Relaxed structures from a DFT study of interstitial Si in ZrO2 (Pca21)

They can include metastable forms and reference structures, such as a clean host or a free molecule. Learned potentials proposed many of the starting structures, and made any amorphous part.

A periodic cell (O64SiZr32, charge +1, atomic moments summing to 0.7 μB), relaxed in r2SCAN:
97
Lattice="10.5722 0 0 5.2861 -10.1442 0 5.2861 0 -10.1948" pbc="T T T"
Zr 15.963 -3.86 -10.177
Zr 18.681 -6.328 -10.135
Zr 10.812 -3.961 -10.121
O 19.905 -9.974 -8.957
O 17.268 -5.27 -8.992
O 14.625 -9.959 -8.949
O 12.022 -5.279 -8.889
O 14.631 -4.892 -8.917
O 6.704 -0.223 -8.945
O 11.974 -0.2 -8.947
O 9.357 -4.906 -8.842
O 11.274 -7.979 -8.38
O 16.577 -7.952 -8.401
O 8.656 -7.288 -8.367
O 13.931 -7.285 -8.386
O 5.982 -2.905 -8.361
O 8.637 -2.197 -8.399
O 13.922 -2.195 -8.393
O 11.295 -2.885 -8.309
Zr 13.052 -8.974 -7.69
Zr 18.327 -8.987 -7.672
Zr 15.675 -6.273 -7.683
Zr 7.771 -3.902 -7.71
Zr 5.112 -1.182 -7.675
Zr 10.391 -1.182 -7.683
Zr 10.431 -6.275 -7.632
Zr 13.054 -3.867 -7.62
O 14.427 -9.952 -6.401
O 9.164 -9.944 -6.425
O 6.516 -5.287 -6.428
O 11.789 -5.249 -6.37
O 9.124 -4.873 -6.374
O 14.442 -4.874 -6.366
O 6.51 -0.188 -6.404
O 11.787 -0.191 -6.42
O 12.51 -7.908 -5.854
O 4.54 -2.195 -5.859
O 7.204 -7.974 -5.844
O 15.133 -7.252 -5.844
O 9.846 -7.212 -5.799
O 7.22 -2.891 -5.849
O 12.472 -2.888 -5.767
O 9.846 -2.163 -5.816
Zr 15.994 -8.982 -5.16
Zr 10.749 -8.91 -5.187
Zr 5.474 -3.897 -5.202
Zr 10.631 -3.919 -5.187
Zr 13.357 -1.16 -5.156
Zr 8.031 -6.243 -5.123
Zr 13.402 -6.236 -5.093
Zr 8.07 -1.18 -5.135
O 14.59 -9.936 -3.854
O 9.309 -9.741 -3.916
O 11.797 -5.347 -3.863
O 11.89 -0.231 -3.884
O 6.703 -0.123 -3.881
O 6.696 -5.218 -3.837
O 9.265 -4.891 -3.846
O 14.778 -4.926 -3.834
O 5.961 -8.009 -3.322
O 11.244 -7.989 -3.263
O 8.504 -7.247 -3.255
O 13.9 -7.22 -3.288
O 5.823 -2.794 -3.318
O 8.543 -2.163 -3.275
O 3.304 -1.782 -3.267
O 11.08 -3.041 -3.191
Si 12.155 -4.196 -2.659
Zr 5.164 -0.877 -2.654
Zr 7.708 -9.024 -2.597
Zr 13.068 -8.911 -2.567
Zr 10.23 -6.366 -2.595
Zr 10.341 -1.163 -2.583
Zr 5.178 -6.355 -2.526
Zr 7.716 -3.893 -2.536
Zr 3.902 -3.434 -2.309
O 11.611 -5.178 -1.397
O 14.429 -9.99 -1.319
O 9.169 -9.912 -1.312
O 6.557 -5.378 -1.261
O 9.082 -4.879 -1.277
O 1.211 -0.229 -1.322
O 6.527 -0.148 -1.285
O 3.948 -5.071 -1.096
O 12.475 -7.925 -0.753
O 4.547 -7.399 -0.773
O 7.21 -8.007 -0.748
O 9.841 -7.257 -0.725
O 1.977 -2.918 -0.729
O 7.229 -2.906 -0.711
O 4.594 -2.172 -0.749
O 9.864 -2.174 -0.732
Zr 5.458 -9.017 -0.023
Zr 10.723 -8.951 -0.003
Zr 8.075 -6.284 -0.019
Zr 2.785 -1.209 -0.042
Zr 8.075 -1.193 -0.026

A periodic cell (O64SiZr32, charge +1, atomic moments summing to 0.7 μB), relaxed in r2SCAN:
97
Lattice="10.5722 0 0 5.2861 -10.1442 0 5.2861 0 -10.1948" pbc="T T T"
Zr 10.754 -9.011 -10.167
Zr 18.697 -6.226 -10.174
Zr 16.022 -3.926 -10.192
Zr 10.684 -3.816 -10.182
Zr 7.997 -1.209 -10.151
Zr 13.426 -1.222 -10.188
Zr 16.327 -9.017 -10.108
Zr 13.269 -6.075 -10.045
O 14.709 -9.911 -8.952
O 19.932 -9.95 -8.906
O 17.258 -5.285 -8.916
O 9.319 -4.855 -8.906
O 14.588 -4.813 -8.9
O 12.079 -0.193 -8.889
O 11.891 -5.179 -8.84
O 6.584 -0.369 -8.831
O 11.243 -7.937 -8.397
O 11.277 -2.832 -8.367
O 8.617 -2.179 -8.363
O 16.612 -7.972 -8.281
O 8.63 -7.237 -8.346
O 5.966 -2.949 -8.347
O 13.914 -2.176 -8.325
O 13.832 -7.056 -8.044
Zr 12.996 -8.929 -7.696
Zr 18.406 -8.95 -7.581
Zr 10.384 -6.236 -7.624
Zr 15.672 -6.248 -7.626
Zr 7.736 -3.894 -7.639
Zr 13.038 -3.863 -7.593
Zr 5.112 -1.222 -7.607
Zr 10.404 -1.178 -7.635
O 14.408 -9.947 -6.405
O 9.143 -4.875 -6.358
O 11.797 -0.2 -6.403
O 9.165 -9.982 -6.338
O 6.514 -5.284 -6.343
O 11.782 -5.252 -6.335
O 14.459 -4.834 -6.331
O 6.494 -0.166 -6.345
O 12.475 -7.959 -5.766
O 9.851 -7.272 -5.839
O 15.181 -7.228 -5.773
O 7.199 -2.885 -5.819
O 12.485 -2.895 -5.79
O 4.578 -2.207 -5.755
O 9.851 -2.172 -5.818
O 7.26 -8.025 -5.724
Zr 15.962 -8.987 -5.176
Zr 10.735 -8.955 -5.077
Zr 8.084 -6.254 -5.105
Zr 13.392 -6.267 -5.12
Zr 5.447 -3.92 -5.074
Zr 10.707 -3.881 -5.095
Zr 8.059 -1.176 -5.12
Zr 13.382 -1.222 -5.11
O 11.907 -0.268 -3.905
O 9.321 -9.993 -3.809
O 14.604 -9.962 -3.842
O 6.72 -5.271 -3.776
O 11.963 -5.299 -3.812
O 9.342 -4.892 -3.821
O 14.634 -4.897 -3.786
O 6.689 -0.2 -3.81
O 5.932 -7.968 -3.377
O 8.698 -7.291 -3.341
O 13.908 -7.258 -3.254
O 8.611 -2.207 -3.275
O 11.26 -7.992 -3.194
O 5.985 -2.884 -3.237
O 11.255 -2.925 -3.247
O 3.326 -2.193 -3.238
Zr 7.662 -8.967 -2.844
Zr 13.078 -8.978 -2.577
Zr 10.42 -6.237 -2.605
Zr 13.036 -3.911 -2.558
Zr 5.123 -1.22 -2.565
Zr 10.38 -1.204 -2.574
Zr 5.129 -6.277 -2.518
Zr 7.767 -3.903 -2.514
O 14.44 -9.977 -1.272
O 11.777 -5.326 -1.259
O 9.171 -4.99 -1.273
O 1.212 -0.181 -1.335
O 6.541 -0.237 -1.269
O 9.036 -9.726 -1.228
O 6.445 -5.193 -1.223
O 3.845 -4.863 -1.25
O 7.202 -7.784 -1.124
O 12.541 -7.936 -0.724
O 4.595 -7.278 -0.704
O 1.912 -2.915 -0.718
O 7.223 -2.897 -0.69
O 9.86 -2.228 -0.731
O 4.547 -2.082 -0.714
O 9.678 -7.482 -0.379
Si 8.328 -8.575 -0.126

A periodic cell (O64SiZr32, charge -2), relaxed in r2SCAN:
97
Lattice="10.5722 0 0 5.2861 -10.1442 0 5.2861 0 -10.1948" pbc="T T T"
Zr 16.08 -8.899 -10.186
Zr 16.014 -3.905 -10.148
Zr 8.179 -1.209 -10.131
O 19.922 -9.924 -8.979
O 14.667 -9.951 -8.872
O 11.989 -5.255 -8.937
O 17.245 -5.319 -8.882
O 9.344 -4.861 -8.922
O 14.608 -4.864 -8.9
O 6.716 -0.178 -8.914
O 12.012 -0.165 -8.938
O 11.28 -7.949 -8.366
O 8.647 -7.221 -8.392
O 13.925 -7.242 -8.364
O 11.272 -2.898 -8.365
O 13.898 -2.129 -8.354
O 16.56 -7.932 -8.325
O 5.933 -2.92 -8.278
O 8.635 -2.168 -8.228
Zr 13.077 -8.949 -7.653
Zr 18.342 -8.902 -7.703
Zr 10.418 -6.239 -7.662
Zr 7.722 -3.885 -7.655
Zr 13.038 -3.866 -7.668
Zr 5.156 -1.135 -7.722
Zr 15.68 -6.232 -7.621
Zr 10.418 -1.191 -7.641
O 9.211 -9.872 -6.486
O 14.448 -9.925 -6.356
O 11.805 -5.254 -6.394
O 9.127 -4.876 -6.398
O 14.414 -4.848 -6.356
O 6.524 -0.176 -6.388
O 11.796 -0.124 -6.432
O 6.473 -5.227 -6.343
O 12.45 -2.824 -5.925
O 4.597 -2.147 -5.925
O 7.243 -7.952 -5.837
O 12.546 -7.933 -5.828
O 9.883 -7.221 -5.841
O 15.172 -7.239 -5.802
O 7.214 -2.888 -5.768
O 9.874 -2.146 -5.78
Zr 13.414 -1.121 -5.362
Zr 10.767 -8.928 -5.122
Zr 16.023 -8.945 -5.101
Zr 8.078 -6.236 -5.11
Zr 13.373 -6.215 -5.077
Zr 10.703 -3.898 -5.126
Zr 5.395 -3.828 -5.06
Zr 8.081 -1.163 -5.105
O 9.382 -9.904 -3.952
O 9.267 -4.893 -3.871
O 12.018 -0.291 -3.921
O 14.653 -9.956 -3.827
O 11.953 -5.314 -3.844
O 6.673 -5.245 -3.825
O 14.63 -4.905 -3.822
O 6.721 -0.149 -3.846
O 3.292 -2.26 -3.653
O 6.019 -7.978 -3.276
O 11.292 -7.948 -3.252
O 13.938 -7.27 -3.272
O 8.689 -7.242 -3.324
O 11.044 -3.132 -3.284
O 8.561 -2.181 -3.271
O 5.893 -2.851 -3.201
Zr 13.065 -8.979 -2.573
Zr 5.116 -6.252 -2.578
Zr 10.395 -6.226 -2.594
Zr 7.723 -3.878 -2.569
Zr 7.849 -8.94 -2.512
Si 2.357 -1.334 -2.479
Zr 10.358 -1.272 -2.541
Zr 4.978 -1.087 -2.467
Zr 12.912 -3.818 -2.396
O 14.459 -9.949 -1.288
O 6.519 -5.266 -1.29
O 11.794 -5.281 -1.266
O 3.888 -4.843 -1.284
O 9.148 -4.845 -1.304
O 6.552 -0.18 -1.295
O 9.33 -9.69 -1.158
O 1.271 -0.17 -1.232
O 7.238 -7.914 -0.706
O 12.551 -7.94 -0.705
O 4.59 -7.227 -0.727
O 9.91 -7.151 -0.685
O 7.273 -2.911 -0.69
O 9.906 -2.17 -0.676
O 4.721 -2.095 -0.541
O 2.011 -3.103 -0.304
Zr 5.47 -8.935 -0.03
Zr 8.116 -6.227 -0.024
Zr 13.396 -6.204 -0.022
Zr 5.465 -3.891 -0.01
Zr 8.086 -1.159 -0.027

A periodic cell (O64SiZr32, charge -2), relaxed in r2SCAN:
97
Lattice="10.5722 0 0 5.2861 -10.1442 0 5.2861 0 -10.1948" pbc="T T T"
Zr 16.128 -9.013 -10.078
Si 16.103 -6.525 -10.081
Zr 13.463 -6.153 -10.123
O 11.954 -5.245 -8.951
O 14.619 -9.916 -8.913
O 19.942 -9.911 -8.949
O 9.335 -4.849 -8.941
O 6.713 -0.171 -8.933
O 12.018 -0.224 -8.91
O 17.283 -5.19 -8.834
O 14.486 -4.613 -8.845
O 8.585 -7.232 -8.35
O 6.007 -2.825 -8.366
O 8.653 -2.137 -8.368
O 11.241 -7.963 -8.344
O 11.256 -2.865 -8.344
O 13.899 -2.069 -8.315
O 13.802 -7.154 -8.212
O 16.489 -8.204 -7.924
Zr 13.047 -8.95 -7.655
Zr 10.407 -6.218 -7.692
Zr 7.775 -3.828 -7.654
Zr 13.024 -3.823 -7.653
Zr 5.127 -1.149 -7.672
Zr 10.42 -1.13 -7.653
Zr 18.362 -8.961 -7.606
Zr 15.636 -6.272 -7.569
O 9.197 -9.921 -6.352
O 14.46 -9.92 -6.369
O 6.519 -5.236 -6.35
O 11.795 -5.227 -6.425
O 9.169 -4.842 -6.42
O 6.534 -0.169 -6.382
O 14.435 -4.868 -6.342
O 11.851 -0.246 -6.325
O 12.537 -7.953 -5.823
O 9.904 -7.195 -5.829
O 7.246 -2.857 -5.8
O 12.553 -2.857 -5.783
O 4.61 -2.156 -5.814
O 9.874 -2.143 -5.842
O 7.311 -7.977 -5.726
O 15.173 -7.232 -5.687
Zr 8.091 -6.202 -5.155
Zr 10.767 -3.829 -5.169
Zr 10.768 -8.917 -5.12
Zr 16.094 -8.948 -5.113
Zr 13.391 -6.251 -5.108
Zr 5.458 -3.864 -5.104
Zr 8.114 -1.144 -5.101
Zr 13.419 -1.143 -5.077
O 12.008 -5.194 -3.934
O 9.34 -4.792 -3.917
O 9.403 -9.883 -3.803
O 14.695 -9.935 -3.843
O 6.725 -5.228 -3.828
O 14.654 -4.843 -3.826
O 6.726 -0.157 -3.839
O 12.062 -0.128 -3.794
O 11.36 -7.87 -3.372
O 8.652 -7.194 -3.365
O 5.993 -2.851 -3.27
O 11.304 -2.842 -3.326
O 3.375 -2.112 -3.26
O 8.648 -2.137 -3.276
O 6.029 -7.937 -3.224
O 13.935 -7.204 -3.239
Zr 10.422 -6.164 -2.775
Zr 13.108 -8.948 -2.563
Zr 5.154 -6.223 -2.555
Zr 13.099 -3.858 -2.6
Zr 7.77 -3.846 -2.565
Zr 10.461 -1.158 -2.552
Zr 7.845 -8.88 -2.517
Zr 5.154 -1.132 -2.541
O 11.864 -5.153 -1.503
O 9.15 -4.853 -1.372
O 9.182 -9.969 -1.264
O 14.529 -9.965 -1.314
O 6.527 -5.221 -1.294
O 3.903 -4.839 -1.297
O 6.582 -0.246 -1.294
O 1.272 -0.147 -1.276
O 9.91 -7.394 -1.103
O 9.861 -2.184 -0.76
O 12.724 -8.169 -0.733
O 7.313 -7.91 -0.653
O 4.645 -7.237 -0.734
O 1.956 -2.859 -0.74
O 7.245 -2.883 -0.696
O 4.604 -2.166 -0.714
Zr 5.485 -8.931 -0.022
Zr 13.387 -6.274 -0.026
Zr 5.446 -3.887 -0.029
Zr 10.735 -3.92 -0.002
Zr 2.816 -1.173 -0.025
Zr 8.147 -1.169 -0.038

A periodic cell (O64SiZr32, charge +2), relaxed in r2SCAN:
97
Lattice="10.5722 0 0 5.2861 -10.1442 0 5.2861 0 -10.1948" pbc="T T T"
Zr 16.014 -8.944 -10.193
Zr 15.964 -3.851 -10.166
Zr 18.693 -6.317 -10.143
Zr 10.837 -3.931 -10.044
O 14.628 -9.962 -8.952
O 19.916 -9.972 -8.952
O 17.285 -5.262 -8.997
O 6.713 -0.221 -8.953
O 12.033 -5.263 -8.886
O 14.641 -4.891 -8.91
O 11.978 -0.2 -8.945
O 9.39 -4.914 -8.848
O 11.286 -7.976 -8.392
O 16.578 -7.954 -8.398
O 8.656 -7.284 -8.377
O 13.931 -7.282 -8.402
O 5.995 -2.897 -8.358
O 8.664 -2.216 -8.426
O 13.932 -2.195 -8.384
O 11.306 -2.888 -8.303
Zr 13.059 -8.972 -7.694
Zr 18.333 -8.985 -7.672
Zr 15.682 -6.278 -7.682
Zr 7.775 -3.9 -7.706
Zr 5.121 -1.179 -7.667
Zr 10.392 -1.163 -7.678
Zr 10.435 -6.294 -7.621
Zr 13.087 -3.869 -7.597
O 14.438 -9.952 -6.41
O 9.168 -9.948 -6.422
O 6.518 -5.287 -6.429
O 11.797 -5.251 -6.376
O 9.126 -4.881 -6.381
O 14.454 -4.876 -6.354
O 6.521 -0.188 -6.408
O 11.795 -0.196 -6.418
O 7.202 -7.976 -5.85
O 12.507 -7.912 -5.855
O 15.127 -7.254 -5.847
O 9.846 -7.222 -5.802
O 7.221 -2.893 -5.84
O 12.477 -2.894 -5.759
O 4.55 -2.195 -5.831
O 9.841 -2.166 -5.831
Zr 15.998 -8.981 -5.165
Zr 10.749 -8.92 -5.189
Zr 5.483 -3.907 -5.197
Zr 10.626 -3.923 -5.202
Zr 13.355 -1.161 -5.155
Zr 8.029 -6.247 -5.127
Zr 13.397 -6.245 -5.092
Zr 8.078 -1.176 -5.141
O 14.587 -9.933 -3.857
O 9.317 -9.771 -3.912
O 11.777 -5.358 -3.867
O 11.889 -0.233 -3.885
O 6.696 -0.14 -3.88
O 6.704 -5.22 -3.835
O 9.261 -4.892 -3.847
O 14.772 -4.938 -3.828
O 5.961 -8.014 -3.33
O 11.24 -8.006 -3.26
O 8.504 -7.259 -3.268
O 13.9 -7.217 -3.276
O 5.786 -2.837 -3.255
O 8.526 -2.151 -3.274
O 11.047 -3.037 -3.209
O 3.276 -1.787 -3.233
Si 12.091 -4.198 -2.676
Zr 7.712 -9.035 -2.602
Zr 13.069 -8.912 -2.568
Zr 10.22 -6.386 -2.597
Zr 10.339 -1.153 -2.583
Zr 5.182 -0.875 -2.648
Zr 5.183 -6.375 -2.525
Zr 7.746 -3.891 -2.542
Zr 3.843 -3.455 -2.35
O 11.585 -5.168 -1.406
O 14.433 -9.976 -1.313
O 9.174 -9.932 -1.31
O 6.488 -5.266 -1.258
O 9.056 -4.891 -1.272
O 1.212 -0.219 -1.32
O 6.528 -0.143 -1.283
O 3.962 -5.017 -1.112
O 7.189 -7.965 -0.786
O 12.479 -7.912 -0.752
O 4.558 -7.37 -0.764
O 4.601 -2.234 -0.791
O 9.831 -7.261 -0.725
O 1.967 -2.914 -0.749
O 7.216 -2.888 -0.692
O 9.857 -2.178 -0.742
Zr 5.459 -9.012 -0.022
Zr 8.067 -6.282 -0.018
Zr 2.785 -1.219 -0.046
Zr 8.087 -1.185 -0.018

A periodic cell (O128SiZr64, charge +2), relaxed in r2SCAN:
193
Lattice="0 10.1442 10.1948 0 10.1442 -10.1948 -10.5722 10.1442 0" pbc="T T T"
O -9.229 20.085 -8.967
O -1.232 10.373 -8.913
O -3.906 15.006 -8.919
O -6.537 15.414 -8.912
O -2.013 12.993 -8.415
O -7.281 18.137 -8.329
Zr -0.223 8.926 -7.655
Zr -2.867 11.278 -7.645
Zr -5.485 14.025 -7.643
Zr -8.113 16.392 -7.646
O -1.436 10.334 -6.373
O -4.122 15.03 -6.356
O -6.748 15.392 -6.369
O -9.354 20.078 -6.372
O -1.542 15.403 -6.343
O -3.4 17.437 -5.852
O -0.713 7.966 -5.819
O -3.398 12.335 -5.84
O -6.028 13.029 -5.802
O -0.812 13.006 -5.808
O -8.647 17.386 -5.797
O -6.018 18.079 -5.813
Zr -2.484 8.982 -5.092
Zr -5.155 11.324 -5.109
Zr -7.798 14.026 -5.098
Zr -10.428 16.394 -5.103
Zr -5.155 16.393 -5.097
Zr -10.427 21.488 -5.126
Zr -2.57 14.004 -5.041
Zr -7.773 19.049 -5.042
O -1.216 5.264 -3.813
O -3.875 9.972 -3.814
O -6.537 10.354 -3.814
O -1.208 10.369 -3.841
O -9.173 15.029 -3.799
O -3.89 15.049 -3.799
O -6.533 15.409 -3.829
O -1.233 15.39 -3.813
O -9.148 20.136 -3.839
O -3.867 20.105 -3.817
O -6.497 20.464 -3.803
O -9.137 25.201 -3.834
O -9.841 22.519 -3.379
O -1.931 7.981 -3.271
O -4.582 12.355 -3.296
O -9.864 17.428 -3.274
O -4.591 17.41 -3.27
O -1.949 18.095 -3.282
O -7.193 23.153 -3.316
O -1.959 13.031 -3.242
O -7.254 13.05 -3.233
O -7.229 18.099 -3.244
Zr -5.472 8.984 -2.55
Zr -0.158 8.989 -2.573
Zr -8.115 11.32 -2.567
Zr -5.452 14.044 -2.576
Zr -0.161 14.03 -2.559
Zr -8.118 16.406 -2.558
Zr -8.082 21.49 -2.56
Zr -0.173 3.883 -2.547
Zr -2.793 6.28 -2.537
Zr -2.827 11.331 -2.538
Zr -2.819 16.412 -2.533
Zr -5.439 19.104 -2.533
O -1.427 5.258 -1.275
O -4.092 9.958 -1.256
O -6.735 10.34 -1.256
O -1.442 10.316 -1.284
O -4.085 15.025 -1.262
O -6.703 15.428 -1.303
O -1.437 15.405 -1.265
O -9.362 20.101 -1.281
O -4.063 20.103 -1.268
O -6.719 20.478 -1.264
O -9.375 25.173 -1.277
O -9.358 15.034 -1.225
O -6.018 13.018 -0.751
O -8.664 22.487 -0.76
O -0.73 2.89 -0.685
O -3.356 7.248 -0.687
O -6.021 7.943 -0.724
O -0.718 7.947 -0.735
O -8.702 12.33 -0.739
O -3.379 12.325 -0.711
O -0.727 13.011 -0.746
O -8.653 17.39 -0.703
O -3.37 17.407 -0.714
O -5.998 18.099 -0.705
O -0.727 18.105 -0.728
O -3.381 22.48 -0.736
O -6.015 23.166 -0.727
O -8.662 27.534 -0.72
Zr -7.746 14.023 -0.165
Zr -2.54 3.904 -0.057
Zr -10.456 11.306 -0.064
Zr -5.154 6.233 -0.02
Zr -7.772 8.918 -0.042
Zr -2.507 8.969 0.001
Zr -5.131 11.335 0.018
Zr -2.5 14.034 -0.003
Zr -5.135 16.39 0.02
Zr -10.44 16.453 -0.008
Zr -7.767 19.101 -0.003
Zr -2.493 19.106 -0.013
Zr -10.428 21.465 -0.006
Zr -5.151 21.467 0.003
Zr -7.794 24.172 0
Zr -10.439 26.535 -0.005
O -1.308 5.306 1.257
O -3.867 9.964 1.293
O -6.491 10.256 1.279
O -1.225 10.315 1.269
O -3.872 15.034 1.281
O -6.54 15.319 1.258
O -1.237 15.398 1.279
O -9.166 20.066 1.274
O -3.887 20.075 1.277
O -6.528 20.454 1.282
O -9.174 25.168 1.277
O -9.082 14.774 1.41
O -7.315 12.804 1.702
O -4.625 7.249 1.81
O -1.949 7.953 1.827
O -4.634 12.353 1.85
O -1.951 13.023 1.818
O -9.865 17.306 1.836
O -7.216 18.06 1.836
O -1.959 18.11 1.815
O -9.879 22.465 1.812
O -4.618 22.454 1.834
O -7.245 23.162 1.818
O -9.895 27.538 1.837
O -4.597 17.382 1.852
O -9.756 12.508 2.065
Zr -2.887 6.289 2.537
Zr -0.169 8.933 2.534
Zr -8.052 10.978 2.531
Zr -0.172 14.023 2.545
Zr -2.81 16.377 2.539
Zr -8.111 21.457 2.541
Zr -0.53 3.936 2.577
Zr -5.425 8.925 2.576
Zr -2.817 11.341 2.556
Zr -5.485 14.067 2.628
Zr -8.04 16.375 2.602
Zr -5.465 19.09 2.563
Si -8.466 13.607 2.681
O -4.081 9.966 3.839
O -1.429 10.311 3.808
O -9.489 14.926 3.813
O -4.021 15.022 3.829
O -1.418 15.409 3.83
O -9.368 20.074 3.818
O -4.073 20.105 3.825
O -6.734 20.49 3.824
O -9.371 25.164 3.833
O -6.701 10.288 3.871
O -6.542 15.677 3.939
O -8.547 12.444 4.126
O -0.725 7.935 4.367
O -3.337 12.316 4.395
O -0.722 13.021 4.368
O -5.934 13.081 4.42
O -8.642 17.349 4.399
O -3.328 17.427 4.366
O -8.659 22.465 4.371
O -5.956 18.203 4.457
Zr -2.497 8.966 5.087
Zr -5.116 11.336 5.124
Zr -2.48 14.037 5.099
Zr -7.647 14.178 5.096
Zr -10.448 16.403 5.125
Zr -5.048 16.465 5.135
Zr -7.775 19.094 5.095
Zr -10.424 21.461 5.079
O -1.236 10.331 6.366
O -3.843 15.054 6.388
O -6.473 15.436 6.427
O -9.168 20.096 6.363
O -4.562 12.337 6.923
O -1.935 13.04 6.947
O -9.886 17.403 6.92
O -7.245 18.116 6.948
O -9.886 22.472 6.917
O -4.559 17.44 6.979
Zr -0.176 8.957 7.623
Zr -2.814 11.335 7.634
Zr -5.456 14.022 7.647
Zr -8.097 16.398 7.645
O -1.415 10.351 8.922
O -4.077 15.03 8.919
O -6.729 15.392 8.937
O -9.372 20.095 8.903

A periodic cell (O128SiZr64, charge +4), relaxed in r2SCAN:
193
Lattice="0 10.1442 10.1948 0 10.1442 -10.1948 -10.5722 10.1442 0" pbc="T T T"
O -1.064 10.22 -8.865
O -3.867 15.038 -8.922
O -6.497 15.437 -8.907
O -1.934 12.97 -8.429
O -7.166 18.164 -8.364
Zr -2.812 11.333 -7.608
Zr -5.45 14.024 -7.649
Zr -8.061 16.402 -7.643
Zr -0.229 8.838 -7.508
O -9.384 20.174 -6.475
O -4.086 15.033 -6.368
O -6.733 15.401 -6.365
O -6.722 20.378 -6.377
O -1.487 10.278 -6.322
O -8.733 17.457 -5.923
O -6.008 18.058 -5.879
O -0.775 7.886 -5.792
O -3.394 12.322 -5.823
O -6.009 13.019 -5.817
O -0.782 12.997 -5.843
O -3.37 17.414 -5.847
O -8.765 22.533 -5.616
Zr -2.554 8.918 -5.066
Zr -5.15 11.317 -5.09
Zr -7.765 14.01 -5.099
Zr -2.506 14.031 -5.102
Zr -10.415 16.339 -5.074
Zr -5.136 16.399 -5.107
Zr -7.773 19.053 -5.105
Zr -10.516 21.465 -5.071
O -9.174 20.075 -3.876
O -1.225 5.243 -3.809
O -3.893 9.941 -3.815
O -1.25 10.283 -3.813
O -9.149 15.019 -3.817
O -3.889 14.999 -3.804
O -6.503 15.375 -3.826
O -1.248 15.382 -3.814
O -3.884 20.098 -3.82
O -6.519 20.459 -3.837
O -9.176 25.142 -3.813
O -6.528 10.316 -3.748
O -1.936 7.936 -3.252
O -4.571 12.31 -3.257
O -7.21 13.005 -3.252
O -1.915 12.984 -3.328
O -9.84 17.399 -3.298
O -4.579 17.399 -3.288
O -7.208 18.067 -3.33
O -1.954 18.079 -3.286
O -7.197 23.151 -3.321
O -9.916 22.412 -3.205
Zr -8.153 11.293 -2.659
Zr -0.185 3.879 -2.554
Zr -0.142 8.953 -2.564
Zr -2.759 11.294 -2.612
Zr -5.42 14.021 -2.6
Zr -8.088 16.412 -2.571
Zr -2.822 16.393 -2.558
Zr -5.442 19.108 -2.553
Zr -8.098 21.456 -2.578
Zr -2.802 6.241 -2.544
Zr -5.449 8.906 -2.546
Zr -0.17 14 -2.543
O -1.428 5.249 -1.266
O -4.005 9.912 -1.28
O -1.394 10.333 -1.268
O -9.363 15.032 -1.275
O -6.662 15.362 -1.3
O -1.423 15.412 -1.271
O -9.328 20.07 -1.289
O -4.079 20.09 -1.261
O -6.709 20.468 -1.282
O -9.355 25.154 -1.273
O -4.089 14.989 -1.249
O -1.478 20.487 -1.219
O -6.932 10.425 -1.099
O -3.235 12.422 -0.841
O -6.005 18.072 -0.758
O -0.748 18.067 -0.762
O -3.373 22.501 -0.765
O -8.688 27.521 -0.845
O -0.666 2.886 -0.724
O -3.36 7.264 -0.738
O -0.672 7.941 -0.743
O -6.038 7.99 -0.72
O -8.557 12.363 -0.692
O -0.672 13.05 -0.701
O -8.611 17.359 -0.72
O -3.361 17.394 -0.731
O -8.61 22.472 -0.746
O -5.997 23.175 -0.72
O -6.118 12.729 -0.555
Zr -2.493 3.882 -0.002
Zr -5.112 6.245 -0.006
Zr -2.398 8.908 -0.003
Zr -4.665 11.337 0.034
Zr -2.418 14.092 0.016
Zr -7.827 14.268 -0.04
Zr -10.43 16.407 0.019
Zr -5.095 16.424 -0.005
Zr -7.757 19.1 -0.013
Zr -2.47 19.086 0.011
Zr -10.375 21.473 -0.017
Zr -5.118 21.471 0.003
Zr -7.774 24.172 0.001
Zr -10.418 26.536 -0.043
Zr -7.833 8.751 0.051
Zr -10.466 11.351 0.07
Si -7.327 11.552 0.216
O -8.574 10.538 0.997
O -6.242 10.522 1.196
O -1.225 5.24 1.279
O -3.689 9.983 1.323
O -1.136 10.335 1.304
O -9.141 15.053 1.299
O -3.832 15.052 1.283
O -6.507 15.325 1.27
O -1.174 15.435 1.3
O -9.108 20.102 1.273
O -3.803 20.116 1.295
O -6.479 20.456 1.281
O -9.138 25.258 1.288
O -7.314 12.797 1.497
O -9.688 27.822 1.589
O -4.547 7.306 1.784
O -1.883 7.917 1.792
O -4.403 12.419 1.801
O -1.871 13.036 1.802
O -9.848 17.402 1.83
O -4.572 17.403 1.816
O -1.923 18.041 1.835
O -7.203 18.071 1.809
O -9.812 22.504 1.801
O -4.576 22.477 1.824
O -7.217 23.183 1.825
O -9.903 12.347 1.955
Zr -2.802 6.255 2.544
Zr -5.383 8.978 2.538
Zr -5.398 14.033 2.522
Zr -0.135 14.019 2.546
Zr -5.441 19.099 2.549
Zr -8.075 21.469 2.547
Zr -0.194 3.889 2.568
Zr -0.134 8.954 2.55
Zr -2.686 11.367 2.628
Zr -8.094 16.435 2.585
Zr -2.805 16.378 2.565
Zr -8.059 11.516 2.935
O -1.452 5.248 3.833
O -4.073 9.979 3.838
O -9.358 15.01 3.841
O -4.103 14.974 3.825
O -6.688 15.363 3.817
O -1.432 15.374 3.845
O -9.349 20.093 3.821
O -4.102 20.08 3.847
O -9.346 25.184 3.827
O -1.413 10.296 3.869
O -6.718 20.464 3.854
O -6.255 12.815 4.055
O -0.752 12.971 4.33
O -0.72 7.932 4.364
O -3.414 12.359 4.384
O -8.64 17.377 4.39
O -3.382 17.365 4.371
O -6.016 18.071 4.357
O -8.655 22.463 4.387
Zr -2.487 8.927 5.118
Zr -5.134 11.306 5.097
Zr -2.488 14.022 5.12
Zr -7.77 14.103 5.14
Zr -10.452 16.392 5.104
Zr -5.136 16.389 5.084
Zr -7.772 19.08 5.091
Zr -10.426 21.445 5.089
O -1.229 10.328 6.406
O -3.869 15.04 6.375
O -6.508 15.383 6.368
O -9.174 20.064 6.354
O -4.587 12.351 6.863
O -1.93 13.014 6.921
O -9.877 17.393 6.902
O -4.58 17.423 6.902
O -7.212 18.08 6.92
O -9.862 22.476 6.919
Zr -2.815 11.309 7.649
Zr -8.11 16.368 7.606
Zr -0.182 8.947 7.66
Zr -5.443 14.014 7.673
O -4.072 15.037 8.925
O -6.719 15.411 8.924
O -9.465 20.136 8.936
